Relaxed structures: ScNb2Rh9

The amount of Pt in ScNb2Rh9 was varied, by putting it in place of one Rh atom (site 4 of 4) in cells of 48, 24 and 12 atoms. In each cell the atoms and the lattice relaxed.

ScNb2Rh9 (P4/mmm), relaxed in LDA (GPAW):
{"group": "P4/mmm", "cell": {"a": 3.83, "c": 11.491}, "sites": [["Nb", "2g", 0, 0, 0.3309], ["Rh", "1c", 0.5, 0.5, 0], ["Rh", "2e", 0, 0.5, 0.5], ["Rh", "2h", 0.5, 0.5, 0.3356], ["Rh", "4i", 0, 0.5, 0.1714], ["Sc", "1a", 0, 0, 0]]}

ScNb2Rh9 (P4/mmm), relaxed in r2SCAN+SOC (our DFT code):
{"group": "P4/mmm", "cell": {"a": 3.878, "c": 11.631}, "sites": [["Nb", "2g", 0, 0, 0.3308], ["Rh", "1c", 0.5, 0.5, 0], ["Rh", "2e", 0, 0.5, 0.5], ["Rh", "2h", 0.5, 0.5, 0.336], ["Rh", "4i", 0, 0.5, 0.1721], ["Sc", "1a", 0, 0, 0]]}

ScNb2Rh9 (P4/mmm), relaxed in HSE06 (our DFT code):
{"group": "P4/mmm", "cell": {"a": 3.859, "c": 11.576}, "sites": [["Nb", "2g", 0, 0, 0.3304], ["Rh", "1c", 0.5, 0.5, 0], ["Rh", "2e", 0, 0.5, 0.5], ["Rh", "2h", 0.5, 0.5, 0.3365], ["Rh", "4i", 0, 0.5, 0.1727], ["Sc", "1a", 0, 0, 0]]}

ScNb2Rh9 (P4/mmm), relaxed in vdW-DF-cx (SIESTA):
{"group": "P4/mmm", "cell": {"a": 3.866, "c": 11.602}, "sites": [["Nb", "2g", 0, 0, 0.3311], ["Rh", "1c", 0.5, 0.5, 0], ["Rh", "2e", 0, 0.5, 0.5], ["Rh", "2h", 0.5, 0.5, 0.3358], ["Rh", "4i", 0, 0.5, 0.1716], ["Sc", "1a", 0, 0, 0]]}

Pt substituting for Rh (site 4 of 4) in ScNb2Rh9 (P4/mmm), 2.78% Pt, relaxed in r2SCAN (our DFT code):
48
Lattice="0 7.7642 0 -7.751 0 0 3.8755 3.8821 11.6414" pbc="T T T"
Sc -3.875 3.883 0.002
Sc -3.875 7.763 0.002
Rh -3.875 1.941 2.007
Pt 0 1.941 1.977
Rh -5.809 3.887 2.006
Rh -1.942 3.887 2.006
Rh -3.875 5.823 2.009
Rh 0 5.823 2.005
Rh -5.809 7.759 2.006
Rh -1.942 7.759 2.006
Rh -5.811 1.941 3.914
Rh -1.94 1.941 3.914
Nb -3.875 3.878 3.85
Nb 0 3.909 3.877
Rh -5.814 5.823 3.914
Rh -1.937 5.823 3.914
Nb 0 7.737 3.877
Nb -3.875 7.768 3.85
Rh -3.875 1.941 5.818
Rh 0 1.941 5.822
Rh -1.937 3.882 5.822
Rh 1.937 3.882 5.822
Rh -3.875 5.823 5.821
Rh 0 5.823 5.823
Rh -1.937 7.764 5.822
Rh 1.937 7.764 5.822
Rh -1.937 5.823 7.731
Rh 1.937 5.823 7.731
Rh -1.939 9.705 7.73
Rh 1.939 9.705 7.73
Nb -3.875 3.884 7.792
Nb 0 3.879 7.796
Nb -3.875 7.762 7.792
Nb 0 7.767 7.796
Rh -1.937 3.882 9.634
Rh 1.937 3.882 9.634
Rh -3.875 5.823 9.633
Rh 0 5.823 9.642
Rh -1.937 7.764 9.634
Rh 1.937 7.764 9.634
Rh -3.875 9.705 9.631
Rh 0 9.705 9.636
Rh -1.932 5.823 11.634
Rh 1.932 5.823 11.634
Sc -3.875 7.78 11.623
Rh -1.936 9.705 11.64
Rh 1.936 9.705 11.64
Sc -3.875 11.63 11.623

Pt substituting for Rh (site 4 of 4) in ScNb2Rh9 (P4/mmm), 2.78% Pt, relaxed in PBEsol (our DFT code):
48
Lattice="0 7.7186 0 -7.7059 0 0 3.8529 3.8593 11.5741" pbc="T T T"
Sc -3.853 3.86 0.002
Sc -3.853 7.717 0.002
Rh -3.853 1.93 1.99
Pt 0 1.93 1.964
Rh -5.775 3.864 1.989
Rh -1.931 3.864 1.989
Rh -3.853 5.789 1.992
Rh 0 5.789 1.989
Rh -5.775 7.713 1.989
Rh -1.931 7.713 1.989
Nb -3.853 3.855 3.829
Nb -3.853 7.722 3.829
Rh -5.777 1.93 3.889
Rh -1.929 1.93 3.889
Nb 0 3.884 3.854
Rh -5.78 5.789 3.888
Rh -1.926 5.789 3.888
Nb 0 7.693 3.854
Rh -3.853 1.93 5.784
Rh 0 1.93 5.788
Rh -1.926 3.86 5.789
Rh 1.926 3.86 5.789
Rh -3.853 5.789 5.787
Rh 0 5.789 5.789
Rh -1.926 7.718 5.789
Rh 1.926 7.718 5.789
Nb -3.853 3.861 7.746
Nb 0 3.857 7.749
Rh -1.926 5.789 7.689
Rh 1.926 5.789 7.689
Nb -3.853 7.717 7.746
Nb 0 7.721 7.749
Rh -1.927 9.648 7.688
Rh 1.927 9.648 7.688
Rh -1.925 3.859 9.583
Rh 1.925 3.859 9.583
Rh -3.853 5.789 9.582
Rh 0 5.789 9.59
Rh -1.925 7.719 9.583
Rh 1.925 7.719 9.583
Rh -3.853 9.648 9.58
Rh 0 9.648 9.585
Rh -1.921 5.789 11.567
Rh 1.921 5.789 11.567
Sc -3.853 7.734 11.556
Rh -1.925 9.648 11.573
Rh 1.925 9.648 11.573
Sc -3.853 11.562 11.556

Pt substituting for Rh (site 4 of 4) in ScNb2Rh9 (P4/mmm), 2.78% Pt, relaxed in r2SCAN+SOC (our DFT code):
48
Lattice="0 7.7648 0 -7.7507 0 0 3.8753 3.8824 11.6441" pbc="T T T"
Sc -3.875 3.883 0.002
Sc -3.875 7.764 0.002
Rh -3.875 1.941 2.007
Pt 0 1.941 1.979
Rh -5.81 3.887 2.006
Rh -1.941 3.887 2.006
Rh -3.875 5.824 2.009
Rh 0 5.824 2.006
Rh -5.81 7.76 2.006
Rh -1.941 7.76 2.006
Rh -5.811 1.941 3.914
Rh -1.939 1.941 3.914
Nb -3.875 3.878 3.851
Nb 0 3.909 3.878
Rh -5.813 5.824 3.914
Rh -1.937 5.824 3.914
Nb 0 7.738 3.878
Nb -3.875 7.769 3.851
Rh -3.875 1.941 5.818
Rh 0 1.941 5.823
Rh -1.937 3.883 5.824
Rh 1.937 3.883 5.824
Rh -3.875 5.824 5.822
Rh 0 5.824 5.825
Rh -1.937 7.765 5.824
Rh 1.937 7.765 5.824
Rh -1.937 5.824 7.733
Rh 1.937 5.824 7.733
Rh -1.938 9.706 7.732
Rh 1.938 9.706 7.732
Nb -3.875 3.884 7.793
Nb 0 3.88 7.798
Nb -3.875 7.763 7.793
Nb 0 7.767 7.798
Rh -1.937 3.882 9.637
Rh 1.937 3.882 9.637
Rh -3.875 5.824 9.635
Rh 0 5.824 9.645
Rh -1.937 7.765 9.637
Rh 1.937 7.765 9.637
Rh -3.875 9.706 9.633
Rh 0 9.706 9.639
Rh -1.934 5.824 11.637
Rh 1.934 5.824 11.637
Sc -3.875 7.781 11.626
Rh -1.936 9.706 11.643
Rh 1.936 9.706 11.643
Sc -3.875 11.631 11.626

Pt substituting for Rh (site 4 of 4) in ScNb2Rh9 (P4/mmm), 2.78% Pt, relaxed in HSE06 (our DFT code):
48
Lattice="0 7.7281 0 -7.7137 0 0 3.8568 3.864 11.5865" pbc="T T T"
Sc -3.857 3.866 0.002
Sc -3.857 7.726 0.002
Rh -3.857 1.932 2.004
Pt 0 1.932 1.975
Rh -5.781 3.868 2.003
Rh -1.932 3.868 2.003
Rh -3.857 5.796 2.006
Rh 0 5.796 2.003
Rh -5.781 7.724 2.003
Rh -1.932 7.724 2.003
Nb -3.857 3.86 3.829
Nb -3.857 7.732 3.829
Rh -5.781 1.932 3.899
Rh -1.933 1.932 3.899
Nb 0 3.893 3.858
Rh -5.787 5.796 3.9
Rh -1.927 5.796 3.9
Nb 0 7.699 3.858
Rh -3.857 1.932 5.789
Rh 0 1.932 5.795
Rh -1.926 3.864 5.795
Rh 1.926 3.864 5.795
Rh -3.857 5.796 5.792
Rh 0 5.796 5.797
Rh -1.926 7.728 5.795
Rh 1.926 7.728 5.795
Rh -1.926 5.796 7.69
Rh 1.926 5.796 7.69
Rh -1.931 9.66 7.689
Rh 1.931 9.66 7.689
Nb -3.857 3.866 7.757
Nb 0 3.86 7.763
Nb -3.857 7.726 7.757
Nb 0 7.732 7.763
Rh -1.929 3.864 9.581
Rh 1.929 3.864 9.581
Rh -3.857 5.796 9.58
Rh 0 5.796 9.592
Rh -1.929 7.728 9.581
Rh 1.929 7.728 9.581
Rh -3.857 9.66 9.579
Rh 0 9.66 9.584
Rh -1.923 5.796 11.58
Rh 1.923 5.796 11.58
Sc -3.857 7.745 11.568
Rh -1.927 9.66 11.584
Rh 1.927 9.66 11.584
Sc -3.857 11.575 11.568

Pt substituting for Rh (site 4 of 4) in ScNb2Rh9 (P4/mmm), 5.56% Pt, relaxed in r2SCAN (our DFT code):
24
Lattice="-3.8701 3.8839 0 -3.8701 -3.8839 0 0 3.8839 11.6731" pbc="T T T"
Pt -3.87 -1.942 1.989
Rh -5.805 0 2.014
Rh -1.935 0 2.014
Rh -3.87 1.942 2.013
Nb -3.87 0.031 3.89
Rh -5.801 1.942 3.929
Rh -1.939 1.942 3.929
Nb -3.87 3.853 3.89
Rh -3.87 1.942 5.836
Rh 0 1.942 5.837
Rh -5.805 3.884 5.84
Rh -1.935 3.884 5.84
Rh -5.805 1.942 7.75
Rh -1.935 1.942 7.75
Nb -3.87 -0.004 7.813
Nb -3.87 3.888 7.813
Rh -3.87 1.942 9.658
Rh -5.805 3.884 9.657
Rh -1.935 3.884 9.657
Rh -3.87 5.826 9.662
Sc -3.87 3.897 11.659
Rh -5.801 5.826 11.664
Rh -1.939 5.826 11.664
Sc -3.87 7.754 11.659

Pt substituting for Rh (site 4 of 4) in ScNb2Rh9 (P4/mmm), 5.56% Pt, relaxed in PBEsol (our DFT code):
24
Lattice="-3.8479 3.8614 0 -3.8479 -3.8614 0 0 3.8614 11.6046" pbc="T T T"
Pt -3.848 -1.931 1.975
Rh -5.772 0 1.997
Rh -1.924 0 1.997
Rh -3.848 1.931 1.997
Nb -3.848 0.029 3.868
Rh -5.769 1.931 3.904
Rh -1.927 1.931 3.904
Nb -3.848 3.833 3.868
Rh -3.848 1.931 5.802
Rh 0 1.931 5.803
Rh -5.772 3.861 5.806
Rh -1.924 3.861 5.806
Rh -5.772 1.931 7.706
Rh -1.924 1.931 7.706
Nb -3.848 -0.004 7.766
Nb -3.848 3.865 7.766
Rh -3.848 1.931 9.606
Rh -5.772 3.861 9.605
Rh -1.924 3.861 9.605
Rh -3.848 5.792 9.609
Rh -1.92 1.931 11.596
Sc -3.848 3.875 11.59
Rh -1.928 5.792 11.596
Sc -3.848 7.709 11.59

Pt substituting for Rh (site 4 of 4) in ScNb2Rh9 (P4/mmm), 5.56% Pt, relaxed in r2SCAN+SOC (our DFT code):
24
Lattice="-3.8704 3.8847 0 -3.8704 -3.8847 0 0 3.8847 11.6724" pbc="T T T"
Pt -3.87 -1.942 1.99
Rh -5.806 0 2.013
Rh -1.935 0 2.013
Rh -3.87 1.942 2.013
Nb -3.87 0.031 3.89
Rh -5.803 1.942 3.928
Rh -1.937 1.942 3.928
Nb -3.87 3.854 3.89
Rh -3.87 1.942 5.835
Rh 0 1.942 5.837
Rh -5.806 3.885 5.839
Rh -1.935 3.885 5.839
Rh -5.805 1.942 7.749
Rh -1.935 1.942 7.749
Nb -3.87 -0.004 7.813
Nb -3.87 3.889 7.813
Rh -3.87 1.942 9.658
Rh -5.806 3.885 9.657
Rh -1.935 3.885 9.657
Rh -3.87 5.827 9.661
Rh -5.807 1.942 11.664
Rh -1.933 1.942 11.664
Sc -3.87 3.9 11.658
Sc -3.87 7.754 11.658

Pt substituting for Rh (site 4 of 4) in ScNb2Rh9 (P4/mmm), 5.56% Pt, relaxed in HSE06 (our DFT code):
24
Lattice="-3.8511 3.8656 0 -3.8511 -3.8656 0 0 3.8656 11.6192" pbc="T T T"
Pt -3.851 -1.933 1.986
Rh -5.777 0 2.01
Rh -1.926 0 2.01
Rh -3.851 1.933 2.011
Nb -3.851 0.033 3.87
Rh -5.772 1.933 3.913
Rh -1.93 1.933 3.913
Nb -3.851 3.833 3.87
Rh -3.851 1.933 5.808
Rh 0 1.933 5.81
Rh -5.777 3.866 5.813
Rh -1.926 3.866 5.813
Rh -5.776 1.933 7.711
Rh -1.926 1.933 7.711
Nb -3.851 -0.005 7.78
Nb -3.851 3.871 7.78
Rh -3.851 1.933 9.607
Rh -5.777 3.866 9.606
Rh -1.926 3.866 9.606
Rh -3.851 5.798 9.613
Rh -5.778 1.933 11.61
Rh -1.924 1.933 11.61
Sc -3.851 3.882 11.604
Sc -3.851 7.715 11.604

Pt substituting for Rh (site 4 of 4) in ScNb2Rh9 (P4/mmm), 11.1% Pt, relaxed in r2SCAN (our DFT code):
12
Lattice="3.8655 0 0 0 3.8916 0 0 0 11.7017" pbc="T T T"
Rh 1.933 0 2.021
Pt 0 1.946 1.994
Nb 0 0 3.929
Rh 1.933 1.946 3.942
Rh 1.933 0 5.858
Rh 0 1.946 5.852
Nb 0 0 7.841
Rh 1.933 1.946 7.771
Rh 1.933 0 9.672
Rh 0 1.946 9.679
Sc 0 0 11.67
Rh 1.933 1.946 11.682

Pt substituting for Rh (site 4 of 4) in ScNb2Rh9 (P4/mmm), 11.1% Pt, relaxed in PBEsol (our DFT code):
12
Lattice="3.8437 0 0 0 3.8687 0 0 0 11.6324" pbc="T T T"
Rh 1.922 0 2.004
Pt 0 1.934 1.98
Nb 0 0 3.904
Rh 1.922 1.934 3.917
Rh 1.922 0 5.824
Rh 0 1.934 5.818
Rh 1.922 1.934 7.728
Nb 0 0 7.792
Rh 1.922 0 9.62
Rh 0 1.934 9.626
Sc 0 0 11.6
Rh 1.922 1.934 11.614

Pt substituting for Rh (site 4 of 4) in ScNb2Rh9 (P4/mmm), 11.1% Pt, relaxed in LDA (GPAW):
12
Lattice="3.8197 0 0 0 3.844 0 0 0 11.556" pbc="T T T"
Rh 1.91 0 1.987
Pt 0 1.922 1.965
Nb 0 0 3.876
Rh 1.91 1.922 3.89
Rh 1.91 0 5.785
Rh 0 1.922 5.779
Nb 0 0 7.742
Rh 1.91 1.922 7.678
Rh 1.91 0 9.561
Rh 0 1.922 9.566
Sc 0 0 11.525
Rh 1.91 1.922 11.538

Pt substituting for Rh (site 4 of 4) in ScNb2Rh9 (P4/mmm), 11.1% Pt, relaxed in r2SCAN+SOC (our DFT code):
12
Lattice="3.8652 0 0 0 3.8922 0 0 0 11.7018" pbc="T T T"
Rh 1.933 0 2.021
Pt 0 1.946 1.995
Nb 0 0 3.929
Rh 1.933 1.946 3.941
Rh 1.933 0 5.858
Rh 0 1.946 5.851
Nb 0 0 7.841
Rh 1.933 1.946 7.771
Rh 1.933 0 9.673
Rh 0 1.946 9.68
Sc 0 0 11.669
Rh 1.933 1.946 11.684

Pt substituting for Rh (site 4 of 4) in ScNb2Rh9 (P4/mmm), 11.1% Pt, relaxed in HSE06 (our DFT code):
12
Lattice="3.8457 0 0 0 3.8731 0 0 0 11.6525" pbc="T T T"
Rh 1.923 0 2.019
Pt 0 1.937 1.993
Nb 0 0 3.917
Rh 1.923 1.937 3.927
Rh 1.923 0 5.833
Rh 0 1.937 5.825
Rh 1.923 1.937 7.735
Nb 0 0 7.811
Rh 1.923 0 9.624
Rh 0 1.937 9.633
Sc 0 0 11.617
Rh 1.923 1.937 11.635

Pt substituting for Rh (site 4 of 4) in ScNb2Rh9 (P4/mmm), 11.1% Pt, relaxed in vdW-DF-cx (SIESTA):
12
Lattice="3.8538 0 0 0 3.8792 0 0 0 11.6719" pbc="T T T"
Rh 1.927 0 2.009
Pt 0 1.94 1.986
Nb 0 0 3.918
Rh 1.927 1.94 3.931
Rh 1.927 0 5.844
Rh 0 1.94 5.837
Nb 0 0 7.817
Rh 1.927 1.94 7.752
Rh 1.927 0 9.654
Rh 0 1.94 9.661
Sc 0 0 11.641
Rh 1.927 1.94 11.653
